Relaxed structures: GeSi4

Biaxial strain was applied to GeSi4 in the (0001) plane. Positive strain is tensile. Indices refer to the conventional cell of the ordered crystal (R-3m). On the cubic axes of the simpler crystal in which Si and Ge aren't told apart, (0001) is of the type {111}. The atoms and the rest of the lattice relaxed, so that the only stress is the imposed one.

GeSi4 (R-3m), relaxed in PBE (VASP):
{"group": "R-3m", "cell": {"a": 3.903, "c": 47.759}, "sites": [["Ge", "6c", 0, 0, 0.2745], ["Si", "6c", 0, 0, 0.0762], ["Si", "6c", 0, 0, 0.1257], ["Si", "6c", 0, 0, 0.3253], ["Si", "6c", 0, 0, 0.4752]]}

GeSi4 (R-3m), -0.5% biaxial strain in the (0001) plane, relaxed in PBE (VASP):
{"group": "C2/m", "cell": {"a": 6.723, "b": 3.888, "c": 16.105, "beta": 97.98}, "sites": [["Ge", "4i", 0.2253, 0, 0.6763], ["Si", "4i", 0.0247, 0, 0.0743], ["Si", "4i", 0.0762, 0.5, 0.7287], ["Si", "4i", 0.1255, 0.5, 0.8768], ["Si", "4i", 0.1748, 0, 0.5242]]}

GeSi4 (R-3m), -1% biaxial strain in the (0001) plane, relaxed in PBE (VASP):
{"group": "C2/m", "cell": {"a": 6.689, "b": 3.869, "c": 16.135, "beta": 97.92}, "sites": [["Ge", "4i", 0.2252, 0, 0.676], ["Si", "4i", 0.0247, 0, 0.0741], ["Si", "4i", 0.0762, 0.5, 0.7289], ["Si", "4i", 0.1255, 0.5, 0.8766], ["Si", "4i", 0.1749, 0, 0.5244]]}

GeSi4 (R-3m), -1.5% biaxial strain in the (0001) plane, relaxed in PBE (VASP):
{"group": "C2/m", "cell": {"a": 6.656, "b": 3.849, "c": 16.166, "beta": 97.87}, "sites": [["Ge", "4i", 0.2251, 0, 0.6758], ["Si", "4i", 0.0246, 0, 0.0739], ["Si", "4i", 0.0763, 0.5, 0.729], ["Si", "4i", 0.1254, 0.5, 0.8764], ["Si", "4i", 0.1749, 0, 0.5246]]}

GeSi4 (R-3m), -1.5% biaxial strain in the (0001) plane, other dimensions held, relaxed in PBE (VASP):
{"group": "C2/m", "cell": {"a": 6.656, "b": 3.849, "c": 16.066, "beta": 97.84}, "sites": [["Ge", "4i", 0.2252, 0, 0.6759], ["Si", "4i", 0.0247, 0, 0.0741], ["Si", "4i", 0.0762, 0.5, 0.7289], ["Si", "4i", 0.1255, 0.5, 0.8766], ["Si", "4i", 0.1748, 0, 0.5244]]}
